Magnetic moments of Gd2ZnBi2 (Ibam)

The starting structure is that of Ba2ZnSb2 (Ibam), with Ba replaced by Gd, and Sb replaced by Bi.

VASP relaxed the atoms and the lattice in PBE+U, with PBE PAW potentials (Zn, Gd, Bi), a 520 eV cutoff, Gaussian smearing of 0.1 eV, U = 6 eV on Gd f and 6×6×6 k-points along the computed cell's own vectors. The spins are collinear and spin–orbit coupling is left out, so no moment has an orbital part. An atom's moment is the part within a sphere round it, so the atoms' moments needn't add up to the cell's. In a test, a search of spin orders like the one below ended with antiparallel spins for three in four known antiferromagnets, and with parallel ones for seven in eight ferromagnets.

Computing times, on virtual CPUs of a shared Intel Xeon server
Method | k-points | Work | Runs | Total CPU time
PBE+U (VASP) | 6×6×6 | 1 cell of 10 atoms, relaxed | 15 | 87 h
A total includes any relaxation, mostly from another method's geometry, and further runs for band edges, spin states, other properties or references, whose cells and meshes can differ.

The PBE+U formation energy is against the pure elements, each relaxed by the same method, and has no fitted corrections. In a test on known compounds, such values lay typically 0.05 eV per atom from measured enthalpies, and over 0.18 in one case of ten. It doesn't show whether the crystal is stable against other compounds.

The crystal is orthorhombic (Ibam). Its 10-atom cell in extended XYZ format, in Å:
10
Lattice="-3.4348 6.5349 3.2426 3.4348 -6.5349 3.2426 3.4348 6.5349 -3.2426" pbc="T T T"
Zn 0 6.535 1.621
Zn 3.435 0 1.621
Gd -2.096 5.034 3.243
Gd 5.531 1.501 0
Gd 1.339 1.501 3.243
Gd 2.096 5.034 0
Bi 1.605 8.36 0
Bi 1.83 -1.825 3.243
Bi 1.605 4.71 3.243
Bi 1.83 1.825 0

Spin moments in μB, in the same order of atoms:
PBE+U: 0.01 0.01 6.98 6.98 6.98 6.98 −0.07 −0.07 −0.07 −0.07

Net spin moment of the 10-atom cell: PBE+U gives 29.34 μB
Formation energy: PBE+U gives −0.488 eV/atom
Volume: PBE+U gives 29.11 Å³ per atom

In PBE+U the state given has parallel spins, and no gap or one of under 0.1 eV. Its spins started with sizes of 7 μB on Gd. The crystal was first relaxed from a start with parallel spins, and two other patterns of signs were then tried at that geometry. The first state is the one given. The nearest other had antiparallel spins that cancel, and lay 6 meV per atom of Gd above it. So small a difference leaves the true order open. The relaxation kept the symmetry of the atoms and their starting spins. Any distortions of under 0.02 Å were then averaged out.